Relaxed structures: WCrO4

One point defect at a time was put into WCrO4: W vacancy; Li interstitial. The perfect cell has 24 atoms. Its lattice was held, and the atoms relaxed.

A neutral W vacancy in WCrO4 (P-421m), 24-atom cell, spin-polarized, relaxed in PBEsol (VASP):
23
Lattice="-4.6884 4.6884 0 -4.6884 -4.6884 0 4.6884 0 5.5418" pbc="T T T"
W -4.688 2.344 0.627
O -6.128 0.904 0.714
O -3.249 3.784 0.714
W -4.688 -2.344 0.783
O -3.367 -1.023 0.855
O -1.322 1.023 0.855
O -0.96 -1.384 2.038
Cr -2.344 0 1.95
O -3.728 1.384 2.038
O -3.679 -3.353 2.103
O -5.698 -1.335 2.103
Cr -7.033 0 2.408
O -1.363 -3.708 3.342
O 1.363 -0.981 3.342
Cr 0 -2.344 3.401
Cr 0 2.344 3.416
O -3.307 -0.963 3.5
O -1.381 0.963 3.5
O -0.951 -1.394 4.831
W -2.344 0 4.777
O -3.738 1.394 4.831
O 0.887 1.457 4.835
O -0.887 3.232 4.835

A neutral Li interstitial in WCrO4 (P-421m), 24-atom cell, spin-polarized, relaxed in PBEsol (VASP):
{"group": "C2", "cell": {"a": 9.377, "b": 11.084, "c": 6.63, "beta": 135.0}, "sites": [["Cr", "4c", 0.2443, 0.697, 0.5029], ["Cr", "4c", 0.2492, 0.7984, 0.9978], ["Li", "2b", 0, 0.1883, 0.5], ["O", "4c", 0.0327, 0.1867, 0.8054], ["O", "4c", 0.0333, 0.6875, 0.791], ["O", "4c", 0.045, 0.4356, 0.8047], ["O", "4c", 0.0481, 0.9346, 0.8098], ["O", "4c", 0.2333, 0.305, 0.6979], ["O", "4c", 0.234, 0.0628, 0.6878], ["O", "4c", 0.2359, 0.8091, 0.7068], ["O", "4c", 0.2391, 0.5592, 0.6901], ["W", "4c", 0.2457, 0.5699, 0.9895], ["W", "4c", 0.2469, 0.9224, 0.4993]]}
